Crystal record: Ba2SiSe2S3 (Cm)

This crystal was modelled from Ba2SiSe5 (Cm) by replacing 60% of the Se by S in an ordered pattern.

How was it computed?
PBEsol: plane-wave DFT (GPAW), gave the structure
HSE06: hybrid DFT (VASP), at the PBEsol geometry
r2SCAN: meta-GGA DFT (VASP), relaxed for itself
MVS: meta-GGA DFT (VASP), at the PBEsol geometry

Computing times, on virtual CPUs of a shared Intel Xeon server
Method | k-points | One run
PBEsol (GPAW) | 5×5×5 | 95 s on 2 CPUs
r2SCAN (VASP) | 5×5×5 | not given
MVS (VASP) | 5×5×5 | not given
r2SCAN50 (VASP) | 3×3×3 | not given
HSE06 (VASP) | 3×3×3 | not given
One run is the wall time to compute the 8-atom cell from scratch, at fixed geometry with those k-points, plus any analysis of its bands, orbitals and charges, which differs between methods.

The formation energy's elemental references include the S8 molecule. MVS is the meta-GGA “made very simple”, a forerunner of SCAN.

Where are the atoms?
Monoclinic, Cm (No. 8), with a = 8.570 Å, b = 10.164 Å, c = 6.263 Å, β = 126.5°
Si 2a (0.465, 0, 0.331)
S 2a (0.262, 0, 0.915), 4b (0.452, 0.1859, 0.469)
Se 2a (0.792, 0, 0.469), 2a (0.759, 0, 0.064)
Ba 4b (0.007, 0.2371, 0.991)

What does the calculation predict?
Property | Method and value
Band gap (eV) | PBEsol gives 0.77, HSE06 gives 1.74, r2SCAN gives 1.21, MVS gives 1.34
Formation energy (eV/atom) | PBEsol gives −1.331, r2SCAN gives −1.533
Volume per atom (Å³) | PBEsol gives 27.40, r2SCAN gives 28.75
Harmonic-mean hole mass (m_e) | PBEsol gives 0.93, r2SCAN gives 1.15, MVS gives 1.06

In PBEsol the gap is indirect; the valence edge is mainly Se p and S p. r2SCAN50 typically makes a semiconductor's gap 2.2 eV too wide. The hybrid r2SCAN50 in the program VASP disagrees on the band gap, giving 4.17 eV. The machine-learned potential MACE-MPA-0 has no result, as it relaxes the crystal to another structure.